Relaxed structures: Zn2VO4

Films of Zn2VO4 with (100) faces were cut to different thicknesses. Each has the bulk's composition, and bare surfaces. Indices refer to the conventional cell of the ordered crystal (C2/m). The in-plane lattice was held at the bulk's, and all atoms relaxed.

The (100) surface of Zn2VO4 (C2/m), 5.1 Å film, spin-polarized, relaxed in PBEsol:
7
Lattice="3.0284 0 0 0 5.0801 0 0 0 16.3244" pbc="T T F"
O 1.514 2.949 6.666
Zn 0 4.064 6.789
O 0 0.758 7.413
V 1.514 1.79 8.162
O 0 2.823 8.912
Zn 0 4.597 9.535
O 1.514 0.631 9.658

The (100) surface of Zn2VO4 (C2/m), 5.1 Å film, spin-polarized, relaxed in r2SCAN:
7
Lattice="3.0565 0 0 0 5.0779 0 0 0 16.3244" pbc="T T F"
O 1.528 2.938 6.663
Zn 0 4.042 6.785
O 0 0.735 7.429
V 1.528 1.789 8.162
O 0 2.844 8.896
Zn 0 4.615 9.539
O 1.528 0.641 9.662

The (100) surface of Zn2VO4 (C2/m), 10.2 Å film, spin-polarized, relaxed in PBEsol:
14
Lattice="3.0284 0 0 0 5.0801 0 0 0 21.404" pbc="T T F"
O 1.514 2.909 6.647
Zn 0 4.007 6.915
O 0 0.728 7.37
V 1.514 1.721 8.061
O 0 2.732 8.9
O 1.514 0.523 9.592
Zn 0 4.337 9.885
Zn 1.514 1.034 11.519
O 0 4.848 11.812
O 1.514 2.638 12.504
V 0 3.65 13.343
O 1.514 4.643 14.034
Zn 1.514 1.363 14.489
O 0 2.461 14.757

The (100) surface of Zn2VO4 (C2/m), 10.2 Å film, spin-polarized, relaxed in r2SCAN:
14
Lattice="3.0565 0 0 0 5.0779 0 0 0 21.404" pbc="T T F"
O 1.528 2.881 6.662
Zn 0 3.972 6.904
O 0 0.695 7.363
V 1.528 1.689 8.069
O 0 2.728 8.891
O 1.528 0.511 9.598
Zn 0 4.327 9.884
Zn 1.528 1.041 11.52
O 0 4.857 11.806
O 1.528 2.64 12.513
V 0 3.679 13.335
O 1.528 4.674 14.041
Zn 1.528 1.396 14.5
O 0 2.488 14.742

The (100) surface of Zn2VO4 (C2/m), 15.2 Å film, spin-polarized, relaxed in PBEsol:
21
Lattice="3.0284 0 0 0 5.0801 0 0 0 26.4836" pbc="T T F"
O 1.514 2.91 6.651
Zn 0 4.009 6.914
O 0 0.729 7.376
V 1.514 1.723 8.07
O 0 2.737 8.901
O 1.514 0.531 9.6
Zn 0 4.351 9.872
Zn 1.514 1.015 11.558
O 0 4.86 11.811
O 1.514 2.672 12.41
V 0 3.58 13.242
O 1.514 4.489 14.074
O 0 2.301 14.672
Zn 1.514 1.066 14.926
Zn 0 2.809 16.612
O 1.514 1.55 16.884
O 0 4.424 17.582
V 1.514 0.358 18.413
O 0 1.352 19.108
Zn 0 3.152 19.57
O 1.514 4.251 19.832

The (100) surface of Zn2VO4 (C2/m), 15.2 Å film, spin-polarized, relaxed in r2SCAN:
21
Lattice="3.0565 0 0 0 5.0779 0 0 0 26.4836" pbc="T T F"
O 1.528 2.81 6.752
Zn 0 3.899 6.982
O 0 0.623 7.425
V 1.528 1.605 8.148
O 0 2.626 8.991
O 1.528 0.394 9.651
Zn 0 4.237 9.97
Zn 1.528 1.027 11.551
O 0 4.897 11.888
O 1.528 2.706 12.346
V 0 3.579 13.242
O 1.528 4.452 14.137
O 0 2.261 14.595
Zn 1.528 1.053 14.932
Zn 0 2.921 16.514
O 1.528 1.686 16.833
O 0 4.531 17.493
V 1.528 0.475 18.336
O 0 1.457 19.058
Zn 0 3.258 19.502
O 1.528 4.348 19.732
